Relaxed structures: Nb2NiSi2

One point defect at a time was put into Nb2NiSi2: Nb vacancy; Ni-on-Nb antisite. The perfect cell has 35 atoms. Its lattice was held, and the atoms relaxed.

Nb2NiSi2 (Immm), relaxed in PBEsol:
{"group": "Immm", "cell": {"a": 3.612, "b": 5.032, "c": 7.689}, "sites": [["Nb", "4i", 0, 0, 0.2995], ["Ni", "2b", 0, 0.5, 0.5], ["Si", "4g", 0, 0.2648, 0]]}

Nb2NiSi2 (Immm), relaxed in r2SCAN+rVV10:
{"group": "Immm", "cell": {"a": 3.619, "b": 5.028, "c": 7.721}, "sites": [["Nb", "4i", 0, 0, 0.2996], ["Ni", "2b", 0, 0.5, 0.5], ["Si", "4g", 0, 0.2641, 0]]}

A neutral Nb vacancy in Nb2NiSi2 (Immm), 35-atom cell, relaxed in r2SCAN:
{"group": "C2", "cell": {"a": 15.546, "b": 7.734, "c": 8.832, "beta": 111.3}, "sites": [["Nb", "2a", 0, 0.7078, 0], ["Nb", "4c", 0.0715, 0.7993, 0.718], ["Nb", "4c", 0.0718, 0.199, 0.7097], ["Nb", "4c", 0.1423, 0.6979, 0.4264], ["Nb", "4c", 0.1428, 0.3, 0.4301], ["Nb", "4c", 0.2129, 0.7994, 0.1416], ["Nb", "4c", 0.217, 0.1996, 0.1459], ["Ni", "2b", 0, 0.5078, 0.5], ["Ni", "4c", 0.0715, 0.9912, 0.2154], ["Ni", "4c", 0.1433, 0.5023, 0.9287], ["Ni", "4c", 0.2153, 0.0023, 0.6433], ["Si", "4c", 0.0033, 0.4925, 0.2426], ["Si", "4c", 0.0677, 0.9981, 0.467], ["Si", "4c", 0.0738, 0.0153, 0.9635], ["Si", "4c", 0.1356, 0.4928, 0.1755], ["Si", "4c", 0.1469, 0.5002, 0.6766], ["Si", "4c", 0.2094, 0.0019, 0.8956], ["Si", "4c", 0.2181, 0.0007, 0.3907]]}

A neutral Nb vacancy in Nb2NiSi2 (Immm), 35-atom cell, relaxed in PBEsol:
{"group": "C2", "cell": {"a": 15.521, "b": 7.689, "c": 8.803, "beta": 111.41}, "sites": [["Nb", "2a", 0, 0.7085, 0], ["Nb", "4c", 0.0713, 0.799, 0.7184], ["Nb", "4c", 0.0718, 0.1993, 0.709], ["Nb", "4c", 0.1421, 0.6978, 0.4257], ["Nb", "4c", 0.1428, 0.2995, 0.4302], ["Nb", "4c", 0.2125, 0.7993, 0.1414], ["Nb", "4c", 0.2173, 0.2001, 0.1462], ["Ni", "2b", 0, 0.5077, 0.5], ["Ni", "4c", 0.0715, 0.9916, 0.2157], ["Ni", "4c", 0.1438, 0.503, 0.9284], ["Ni", "4c", 0.2157, 0.0018, 0.6437], ["Si", "4c", 0.0032, 0.4916, 0.2418], ["Si", "4c", 0.0677, 0.9977, 0.4674], ["Si", "4c", 0.0739, 0.0165, 0.9634], ["Si", "4c", 0.1351, 0.492, 0.1746], ["Si", "4c", 0.1471, 0.5001, 0.6762], ["Si", "4c", 0.209, 0.0022, 0.8956], ["Si", "4c", 0.2184, 0.0007, 0.3907]]}

A neutral Nb vacancy in Nb2NiSi2 (Immm), 35-atom cell, relaxed in r2SCAN+rVV10:
{"group": "C2", "cell": {"a": 15.512, "b": 7.721, "c": 8.814, "beta": 111.29}, "sites": [["Nb", "2a", 0, 0.7082, 0], ["Nb", "4c", 0.0715, 0.7991, 0.7181], ["Nb", "4c", 0.0718, 0.1992, 0.7096], ["Nb", "4c", 0.1422, 0.6979, 0.4263], ["Nb", "4c", 0.1427, 0.2997, 0.4301], ["Nb", "4c", 0.2128, 0.7993, 0.1415], ["Nb", "4c", 0.217, 0.1998, 0.146], ["Ni", "2b", 0, 0.5077, 0.5], ["Ni", "4c", 0.0715, 0.9914, 0.2155], ["Ni", "4c", 0.1434, 0.5023, 0.9286], ["Ni", "4c", 0.2154, 0.0022, 0.6435], ["Si", "4c", 0.0032, 0.4922, 0.2423], ["Si", "4c", 0.0678, 0.9979, 0.4671], ["Si", "4c", 0.0737, 0.0161, 0.9635], ["Si", "4c", 0.1355, 0.4925, 0.1752], ["Si", "4c", 0.1469, 0.5001, 0.6765], ["Si", "4c", 0.2093, 0.0019, 0.8956], ["Si", "4c", 0.2182, 0.0007, 0.3908]]}

A neutral Ni-on-Nb antisite in Nb2NiSi2 (Immm), 35-atom cell, relaxed in r2SCAN:
{"group": "C2", "cell": {"a": 15.546, "b": 7.734, "c": 8.832, "beta": 111.3}, "sites": [["Nb", "2a", 0, 0.7084, 0], ["Nb", "4c", 0.0717, 0.7989, 0.7188], ["Nb", "4c", 0.0718, 0.1991, 0.7115], ["Nb", "4c", 0.1419, 0.6963, 0.4252], ["Nb", "4c", 0.1431, 0.2982, 0.432], ["Nb", "4c", 0.2126, 0.7991, 0.1412], ["Nb", "4c", 0.2158, 0.1997, 0.145], ["Ni", "2a", 0, 0.3157, 0], ["Ni", "2b", 0, 0.5043, 0.5], ["Ni", "4c", 0.0715, 0.9937, 0.2155], ["Ni", "4c", 0.1432, 0.5007, 0.9286], ["Ni", "4c", 0.215, 0.0009, 0.6438], ["Si", "4c", 0.0033, 0.4934, 0.2441], ["Si", "4c", 0.0677, 0.9967, 0.4673], ["Si", "4c", 0.0737, 0.0147, 0.9636], ["Si", "4c", 0.1367, 0.4934, 0.1767], ["Si", "4c", 0.147, 0.5004, 0.6768], ["Si", "4c", 0.2096, 0.0013, 0.8959], ["Si", "4c", 0.2182, 0.9994, 0.3912]]}

A neutral Ni-on-Nb antisite in Nb2NiSi2 (Immm), 35-atom cell, relaxed in PBEsol:
{"group": "C2", "cell": {"a": 15.521, "b": 7.689, "c": 8.803, "beta": 111.41}, "sites": [["Nb", "2a", 0, 0.7082, 0], ["Nb", "4c", 0.0717, 0.7989, 0.7189], ["Nb", "4c", 0.0718, 0.1995, 0.7113], ["Nb", "4c", 0.1417, 0.6967, 0.4248], ["Nb", "4c", 0.1431, 0.298, 0.4321], ["Nb", "4c", 0.2125, 0.7991, 0.1412], ["Nb", "4c", 0.2158, 0.2002, 0.145], ["Ni", "2a", 0, 0.3102, 0], ["Ni", "2b", 0, 0.5045, 0.5], ["Ni", "4c", 0.0715, 0.9945, 0.2156], ["Ni", "4c", 0.1434, 0.5013, 0.9285], ["Ni", "4c", 0.2151, 0.0007, 0.6439], ["Si", "4c", 0.0034, 0.4932, 0.2438], ["Si", "4c", 0.0676, 0.9968, 0.4676], ["Si", "4c", 0.0739, 0.0144, 0.9635], ["Si", "4c", 0.1364, 0.4933, 0.1765], ["Si", "4c", 0.1473, 0.5006, 0.6766], ["Si", "4c", 0.2093, 0.0016, 0.8959], ["Si", "4c", 0.2184, 0.9997, 0.3912]]}

A neutral Ni-on-Nb antisite in Nb2NiSi2 (Immm), 35-atom cell, relaxed in r2SCAN+rVV10:
{"group": "C2", "cell": {"a": 15.512, "b": 7.721, "c": 8.814, "beta": 111.29}, "sites": [["Nb", "2a", 0, 0.7085, 0], ["Nb", "4c", 0.0717, 0.7988, 0.7188], ["Nb", "4c", 0.0718, 0.1993, 0.7115], ["Nb", "4c", 0.1419, 0.6965, 0.4252], ["Nb", "4c", 0.1431, 0.2981, 0.432], ["Nb", "4c", 0.2125, 0.799, 0.1412], ["Nb", "4c", 0.2157, 0.1999, 0.145], ["Ni", "2a", 0, 0.3143, 0], ["Ni", "2b", 0, 0.5043, 0.5], ["Ni", "4c", 0.0715, 0.9939, 0.2155], ["Ni", "4c", 0.1432, 0.5007, 0.9286], ["Ni", "4c", 0.215, 0.0009, 0.6438], ["Si", "4c", 0.0033, 0.4933, 0.244], ["Si", "4c", 0.0677, 0.9967, 0.4674], ["Si", "4c", 0.0737, 0.0149, 0.9636], ["Si", "4c", 0.1366, 0.4933, 0.1766], ["Si", "4c", 0.1471, 0.5004, 0.6768], ["Si", "4c", 0.2095, 0.0014, 0.8959], ["Si", "4c", 0.2182, 0.9995, 0.3913]]}
